Relaxed structures: CaCu2O4

In CaCu2O4, one Cu atom in 8 was replaced by Zn, Cd or Hg. All runs used one cell of 28 atoms, in which the atoms and the lattice relaxed.

Zn substituting for Cu in CaCu2O4 (Pmna), 1 in 8, spin-polarized, relaxed in HSE06:
28
Lattice="-5.2778 3.9742 0.0161 5.2778 3.9742 0.0161 0 -4.008 -8.2853" pbc="T T T"
Ca -0.002 -3.992 -8.277
Ca 0.002 -0.018 -8.261
O -1.425 -1.984 -8.191
O 1.425 1.99 -8.175
Cu 2.639 -1.351 -7.131
Cu -2.639 -1.289 -7.062
O 1.324 -0.481 -6.215
O -1.312 -0.416 -6.179
O -1.324 3.493 -6.199
O 1.312 3.558 -6.163
Cu -0.003 -1.323 -5.296
Cu 0.003 2.651 -5.28
Ca 2.639 -0.025 -4.174
O -4.084 1.956 -4.12
O -1.194 1.956 -4.12
O 1.227 1.961 -4.148
O 4.051 1.961 -4.148
Ca 2.639 3.949 -4.104
Cu 0.035 1.259 -2.99
Cu -0.035 5.233 -2.974
O -1.255 0.401 -2.077
O 1.345 0.395 -2.072
O -1.345 4.37 -2.056
O 1.255 4.375 -2.061
Cu -2.639 5.265 -1.151
Zn 2.639 5.338 -1.208
O 1.432 1.99 -0.015
O -1.432 5.964 0.001

Zn substituting for Cu in CaCu2O4 (Pmna), 1 in 8, spin-polarized, relaxed in PBEsol:
28
Lattice="-5.2617 3.9096 0.0134 5.2617 3.9096 0.0134 0 -3.9373 -8.2789" pbc="T T T"
Ca 0.003 -3.92 -8.264
Ca -0.003 -0.011 -8.251
O -1.392 -1.951 -8.193
O 1.392 1.959 -8.18
Cu -2.631 -1.255 -7.067
Cu 2.631 -1.307 -7.12
O -1.312 -0.366 -6.176
O 1.318 -0.423 -6.207
O -1.318 3.487 -6.194
O 1.312 3.544 -6.163
Cu -0.004 -1.282 -5.297
Cu 0.004 2.627 -5.284
Ca 2.631 -0.027 -4.169
O -4.052 1.925 -4.122
O -1.209 1.925 -4.122
O 1.241 1.93 -4.142
O 4.021 1.93 -4.142
Ca 2.631 3.889 -4.106
Cu 0.033 1.222 -2.988
Cu -0.033 5.132 -2.974
O 1.338 0.344 -2.072
O -1.262 0.359 -2.081
O -1.338 4.254 -2.059
O 1.262 4.269 -2.067
Cu -2.631 5.167 -1.162
Zn 2.631 5.239 -1.193
O 1.412 1.965 -0.02
O -1.412 5.875 -0.006

Zn substituting for Cu in CaCu2O4 (Pmna), 1 in 8, spin-polarized, relaxed in r2SCAN:
28
Lattice="-5.2795 3.9109 0.0134 5.2795 3.9109 0.0134 0 -3.9385 -8.3045" pbc="T T T"
Ca 0.001 -3.922 -8.291
Ca -0.001 -0.011 -8.277
O -1.408 -1.953 -8.219
O 1.408 1.958 -8.205
Cu -2.64 -1.258 -7.088
Cu 2.64 -1.311 -7.144
O -1.316 -0.375 -6.195
O 1.323 -0.435 -6.228
O -1.323 3.476 -6.214
O 1.316 3.536 -6.182
Cu -0.004 -1.286 -5.313
Cu 0.004 2.625 -5.299
Ca 2.64 -0.026 -4.182
O 1.236 1.931 -4.155
O 4.044 1.931 -4.155
O -4.075 1.928 -4.133
O -1.205 1.928 -4.133
Ca 2.64 3.891 -4.12
Cu 0.032 1.227 -2.996
Cu -0.032 5.138 -2.983
O -1.267 0.37 -2.085
O 1.342 0.355 -2.079
O -1.342 4.266 -2.065
O 1.267 4.281 -2.072
Cu -2.64 5.171 -1.164
Zn 2.64 5.243 -1.199
O 1.425 1.964 -0.02
O -1.425 5.875 -0.007

Cd substituting for Cu in CaCu2O4 (Pmna), 1 in 8, spin-polarized, relaxed in HSE06:
28
Lattice="-5.2809 3.9151 0.0521 5.2809 3.9151 0.0521 0 -4.0242 -8.4806" pbc="T T T"
Ca 0.115 -0.053 -8.425
Ca 5.165 -0.053 -8.425
O -1.462 -1.925 -8.226
O 1.462 1.99 -8.174
Cu 2.64 -1.487 -7.307
Cu -2.64 -1.234 -7.09
O 1.331 -0.613 -6.372
O -1.331 3.302 -6.32
O -1.294 -0.399 -6.217
O 1.294 3.516 -6.165
Cu -0.008 -1.38 -5.391
Cu 0.008 2.535 -5.339
Ca 2.64 -0.061 -4.444
O 1.253 1.836 -4.238
O 4.028 1.836 -4.238
O -4.105 1.855 -4.139
O -1.176 1.855 -4.139
Ca 2.64 3.798 -4.042
Cu 0.083 1.114 -3.053
Cu -0.083 5.029 -3.001
O 1.387 0.247 -2.097
O -1.196 0.375 -2.092
O -1.387 4.162 -2.044
O 1.196 4.29 -2.04
Cd -2.64 1.977 -1.654
Cu -2.64 5.106 -1.129
O 1.435 1.905 -0.027
O -1.435 5.82 0.025

Cd substituting for Cu in CaCu2O4 (Pmna), 1 in 8, spin-polarized, relaxed in PBEsol:
28
Lattice="-5.2827 3.8576 0.0456 5.2827 3.8576 0.0456 0 -3.9515 -8.4361" pbc="T T T"
Ca 0.076 -0.024 -8.346
Ca 5.206 -0.024 -8.346
O -1.356 -1.876 -8.198
O 1.356 1.982 -8.152
Cu 2.641 -1.418 -7.263
Cu -2.641 -1.209 -7.119
O 1.331 -0.534 -6.327
O -1.331 3.324 -6.282
O -1.314 -0.352 -6.208
O 1.314 3.505 -6.162
Cu -0.013 -1.329 -5.381
Cu 0.013 2.528 -5.336
Ca 2.641 -0.085 -4.35
O 1.266 1.826 -4.213
O 4.017 1.826 -4.213
O -4.095 1.828 -4.146
O -1.188 1.828 -4.146
Ca 2.641 3.762 -4.086
Cu 0.081 1.095 -3.051
Cu -0.081 4.953 -3.005
O 1.379 0.221 -2.103
O -1.207 0.316 -2.107
O -1.379 4.079 -2.057
O 1.207 4.173 -2.061
Cd -2.641 1.769 -1.456
Cu -2.641 5.036 -1.152
O 1.432 1.912 -0.045
O -1.432 5.769 0

Cd substituting for Cu in CaCu2O4 (Pmna), 1 in 8, spin-polarized, relaxed in r2SCAN:
28
Lattice="-5.3006 3.8601 0.0457 5.3006 3.8601 0.0457 0 -3.9541 -8.4636" pbc="T T T"
Ca 0.083 -0.027 -8.376
Ca 5.218 -0.027 -8.376
O -1.375 -1.879 -8.222
O 1.375 1.981 -8.176
Cu 2.65 -1.425 -7.293
Cu -2.65 -1.212 -7.136
O 1.336 -0.551 -6.351
O -1.336 3.309 -6.305
O -1.317 -0.36 -6.225
O 1.317 3.5 -6.179
Cu -0.013 -1.335 -5.396
Cu 0.013 2.525 -5.35
Ca 2.65 -0.08 -4.373
O -4.116 1.835 -4.153
O -1.185 1.835 -4.153
O 1.261 1.826 -4.226
O 4.04 1.826 -4.226
Ca 2.65 3.765 -4.098
Cu 0.08 1.1 -3.057
Cu -0.08 4.96 -3.012
O 1.386 0.229 -2.111
O -1.208 0.325 -2.111
O -1.386 4.09 -2.066
O 1.208 4.185 -2.065
Cd -2.65 1.801 -1.483
Cu -2.65 5.042 -1.156
O 1.444 1.906 -0.046
O -1.444 5.766 0

Hg substituting for Cu in CaCu2O4 (Pmna), 1 in 8, spin-polarized, relaxed in HSE06:
28
Lattice="-5.3225 3.9618 0.0424 5.3225 3.9618 0.0424 0 -4.0501 -8.4222" pbc="T T T"
Ca 0.008 -4.004 -8.364
Ca -0.008 -0.042 -8.322
O -1.376 -1.957 -8.18
O 1.376 2.004 -8.138
Cu 2.661 -1.414 -7.251
Cu -2.661 -1.27 -7.102
O 1.338 -0.554 -6.315
O -1.338 3.408 -6.272
O -1.325 -0.4 -6.223
O 1.325 3.562 -6.181
Cu -0.01 -1.354 -5.38
Cu 0.01 2.608 -5.338
Ca 2.661 -0.076 -4.267
O -4.145 1.9 -4.168
O -1.177 1.9 -4.168
O 1.254 1.918 -4.226
O 4.069 1.918 -4.226
Ca 2.661 3.901 -4.164
Cu 0.081 1.201 -3.061
Cu -0.081 5.163 -3.019
O -1.162 0.28 -2.16
O 1.386 0.381 -2.11
O 1.162 4.242 -2.117
O -1.386 4.343 -2.068
Hg -2.661 1.393 -1.253
Cu -2.661 5.255 -1.152
O 1.463 1.993 -0.025
O -1.463 5.955 0.018

Hg substituting for Cu in CaCu2O4 (Pmna), 1 in 8, spin-polarized, relaxed in PBEsol:
28
Lattice="-5.3079 3.9036 0.0454 5.3079 3.9036 0.0454 0 -3.9971 -8.412" pbc="T T T"
Ca 0.016 -3.945 -8.353
Ca -0.016 -0.041 -8.307
O -1.358 -1.947 -8.177
O 1.358 1.956 -8.132
Cu 2.654 -1.374 -7.232
Cu -2.654 -1.245 -7.091
O 1.336 -0.496 -6.3
O -1.336 3.407 -6.254
O -1.314 -0.359 -6.224
O 1.314 3.545 -6.178
Cu -0.006 -1.318 -5.376
Cu 0.006 2.586 -5.33
O -4.111 1.866 -4.16
O -1.197 1.866 -4.16
O 1.268 1.887 -4.215
O 4.04 1.887 -4.215
Ca -2.654 3.822 -4.207
Ca 2.654 3.841 -4.161
Cu 0.08 1.162 -3.054
Cu -0.08 5.065 -3.009
O -1.166 0.227 -2.158
O 1.379 0.327 -2.1
O 1.166 4.131 -2.113
O -1.379 4.23 -2.054
Cu -2.654 5.169 -1.151
Hg 2.654 5.233 -1.191
O 1.439 1.981 -0.026
O -1.439 5.884 0.019

Hg substituting for Cu in CaCu2O4 (Pmna), 1 in 8, spin-polarized, relaxed in r2SCAN:
28
Lattice="-5.3276 3.9028 0.0461 5.3276 3.9028 0.0461 0 -3.9974 -8.4416" pbc="T T T"
Ca 0.006 -3.943 -8.385
Ca -0.006 -0.041 -8.339
O -1.37 -1.941 -8.195
O 1.37 1.962 -8.149
Cu 2.664 -1.386 -7.262
Cu -2.664 -1.242 -7.114
O 1.341 -0.516 -6.325
O -1.341 3.387 -6.279
O -1.322 -0.362 -6.239
O 1.322 3.541 -6.193
Cu -0.009 -1.323 -5.394
Cu 0.009 2.58 -5.348
O -4.139 1.867 -4.17
O -1.189 1.867 -4.17
O 1.266 1.883 -4.231
O 4.062 1.883 -4.231
Ca -2.664 3.818 -4.226
Ca 2.664 3.839 -4.166
Cu 0.083 1.161 -3.065
Cu -0.083 5.064 -3.019
O -1.163 0.234 -2.166
O 1.387 0.334 -2.108
O 1.163 4.136 -2.12
O -1.387 4.236 -2.062
Hg -2.664 1.358 -1.256
Cu -2.664 5.167 -1.154
O 1.454 1.976 -0.029
O -1.454 5.878 0.017
